Crystal record: Tl3Al3P3Sb2As (P31m)

Tl3Al3P3Sb2As was built from InAlPAs (P3m1; itself made from InP by substitution) by replacing In by Tl, then replacing 66.7% of the As by Sb in an ordered pattern.

How was it computed?
The geometry is from PBEsol (VASP, 450 eV cutoff) under symmetry constraints. Single-point runs followed with the hybrid HSE06+D3(BJ) (VASP). Values from the machine-learned potential PET-OMat-S+D3(BJ) follow a separate relaxation.

Computing times, on virtual CPUs of a shared server
Method | k-points | One run
PBEsol (VASP) | 4×4×4 | 3.1 min on 1 CPU
HSE06+D3(BJ) (VASP) | 2×2×2 | 5.8 min on 2 CPUs
PET-OMat-S+D3(BJ) | n/a | under 1 s on 1 CPU
One run is the wall time to compute the 12-atom cell from scratch, at fixed geometry with those k-points, plus any analysis of its bands, orbitals and charges, which differs between methods.

Spin-orbit coupling is left out of the properties listed below, though the crystal holds Tl. The formation energy's elemental references include orthorhombic P.

Where are the atoms?
The crystal is trigonal (P31m). Its primitive cell in extended XYZ format, in Å:
12
Lattice="0 0 -6.9367 6.3594 3.6716 0 0 -7.3432 0" pbc="T T T"
Al 6.24 -3.603 -3.361
Al 2.239 -3.603 -3.361
Al 4.24 -0.138 -3.361
P 6.327 -3.653 -0.992
P 2.152 -3.653 -0.992
P 4.24 -0.037 -0.992
Sb 2.12 1.224 -4.231
Sb 0 -2.448 -4.231
As 4.24 -2.448 -4.223
Tl 2.12 1.224 -0.136
Tl 4.24 -2.448 0
Tl 0 -2.448 -0.136

What is known of its stability?
At 0 K, PET-OMat-S+D3(BJ) finds no imaginary vibration in a supercell of 24 atoms. Its PBEsol energy of mixing from TlAlPAs and TlAlPSb in the P3m1 structure is −3 meV/atom.

What does the calculation predict?
Band gap (eV): PBEsol gives 0.00, HSE06+D3(BJ) gives 0.32
Formation energy (eV/atom): PBEsol gives −0.035, PET-OMat-S+D3(BJ) gives −0.011
Volume per atom (Å³): PBEsol gives 26.99, PET-OMat-S+D3(BJ) gives 27.08
Bulk modulus (GPa): PET-OMat-S+D3(BJ) gives 54

It has no band gap in PBEsol.